Monoclinic LaIn2BiS4 from first principles

This crystal was derived from LaIn2BiTe4 (P2/m) by replacing Te by S.

r2SCAN: meta-GGA DFT (our DFT code), gave the structure
HSE06: hybrid DFT (PySCF), at the r2SCAN geometry
PBEsol: plane-wave DFT (our DFT code), relaxed for itself

Computing times, on virtual CPUs of a shared AMD EPYC server
Method | k-points | One run
r2SCAN (our DFT code) | 4×6×4 | 52 s on 1 CPU
PBEsol (our DFT code) | 4×6×4 | 30 s on 1 CPU
r2SCAN+SOC (our DFT code) | 4×6×4 | 45 s on 2 CPUs
LMBJ (VASP) | 4×6×4 | not given
B3PW91 (VASP) | 2×3×2 | not given
HSE06 (PySCF) | 2×3×2 | not given
One run is the wall time to compute the 8-atom cell from scratch, at fixed geometry with those k-points, plus any analysis of its bands, orbitals and charges, which differs between methods.

Spin-orbit coupling is left out of the properties listed below, though the crystal holds Bi. The formation energy's elemental references include the S8 molecule.

{"space_group": "P2/m (No. 10)", "abc_angstrom": [7.227, 4.182, 7.755], "angles": [90, 108.27, 90], "sites": [["In", "1f", 0, 0.5, 0.5], ["In", "1g", 0.5, 0, 0.5], ["S", "2m", 0.7354, 0, 0.214], ["S", "2n", 0.241, 0.5, 0.2123], ["La", "1a", 0, 0, 0], ["Bi", "1e", 0.5, 0.5, 0]]}

La has 6 S at 2.88 to 2.90 Å; In has 6 S at 3.19 to 3.23 Å; Bi has 6 S at 2.85 to 2.87 Å.

At 0 K, r2SCAN finds it unstable, with imaginary vibration at the zone centre (down to 59i cm⁻¹).

Property | Method and value
Band gap (eV) | r2SCAN gives 0.58, HSE06 gives 0.76, PBEsol gives 0.11
Formation energy (eV/atom) | r2SCAN gives −1.027, PBEsol gives −0.888
Volume per atom (Å³) | r2SCAN gives 27.82, PBEsol gives 26.53
Bulk modulus (GPa) | PBEsol gives 44
Harmonic-mean electron mass (m_e) | r2SCAN gives 0.211
Harmonic-mean hole mass (m_e) | r2SCAN gives 0.43

In r2SCAN the gap is indirect; the valence edge is mainly S p and In s; the conduction edge is mainly Bi p and In p. The hybrid B3PW91 in the program VASP disagrees on the band gap, giving 1.26 eV.